Computed properties of BaAuInGa2 (Imm2)

This crystal was built from BaZnInGa2 (Imm2) by replacing Zn by Au.

Method
Our DFT code relaxed the cell in r2SCAN, with our DFT code's soft PAW datasets, plane waves to 500 eV, Gaussian smearing of 0.1 eV. A copy was also relaxed with PBEsol (our DFT code).

Computing times, on virtual CPUs of a shared AMD EPYC server
Method | k-points | One run
r2SCAN (our DFT code) | 8×8×8 | 2 min on 1 CPU
PBEsol (our DFT code) | 8×8×8 | 65 s on 1 CPU
LAK (VASP) | 8×8×8 | not given
r2SCAN-L (VASP) | 8×8×8 | not given
HSE06 (our DFT code) | 7×7×7 | 92 s on 4 CPUs
One run is the wall time to compute the 5-atom cell from scratch, at fixed geometry with those k-points, plus any analysis of its bands, orbitals and charges, which differs between methods.

The plasma energy is the unscreened one, from the bands' slopes on the Fermi surface, which was sampled on a fine grid of its own, and not on the k-mesh. It is not the plasmon's energy, which is shifted by transitions between bands. Among metals that have been measured, Drude fits to optical data mostly come within 10% of such values for simple and noble metals. They are up to about 40% lower for transition metals and their compounds, and lower still for strongly correlated ones. The mean over directions is a root mean square. Spin-orbit coupling can matter with Au: in tests on metals with 5d elements, it lowered the plasma energy by 5% typically and 17% at most. The resistivity is only the part that phonons cause in a perfect, ordered crystal, by the Boltzmann equation with harmonic phonons and no thermal expansion. In tests, half of 74 compounds measured 1.1 to 2 times r2SCAN's value, or 1.2 to 2.1 times PBEsol's, in part from their defects. A quarter measured more, carbides often several times as much, and a few about a third less than was computed. Spin-orbit coupling is left out, and can matter with Au: in tests with Ta, W, Re, Ir and Pt, leaving it out put the resistivity 4 to 36% low. The mean over directions is the inverse of the mean conductivity, and is near a polycrystal's value.

Structure
The crystal is orthorhombic (Imm2). Its primitive cell in JSON:
{"lattice_angstrom": [[-4.6366, 0.0, 0.0], [0.0, 4.589, 0.0], [2.3183, -2.2945, -5.7188]], "species": ["Au", "Ga", "Ga", "In", "Ba"], "fractional": [[0.6174, 0.6174, 0.2348], [0.3886, 0.3886, 0.7773], [0.7463, 0.2463, 0.4926], [0.2508, 0.7508, 0.5017], [0.9969, 0.9969, 0.9939]]}

Properties
Method | Formation energy (eV/atom) | Volume per atom (Å³) | Resistivity from phonons at 300 K (mean over directions), in μΩ cm | Drude plasma energy (mean over directions), in eV
r2SCAN | −0.584 | 24.34 | 21.6 | 5.26
PBEsol | −0.541 | 23.64 | 21.7 | 5.16

It has no band gap in r2SCAN. It has none in HSE06 either.

Stability
At 0 K, r2SCAN finds no imaginary vibration in a supercell of 135 atoms.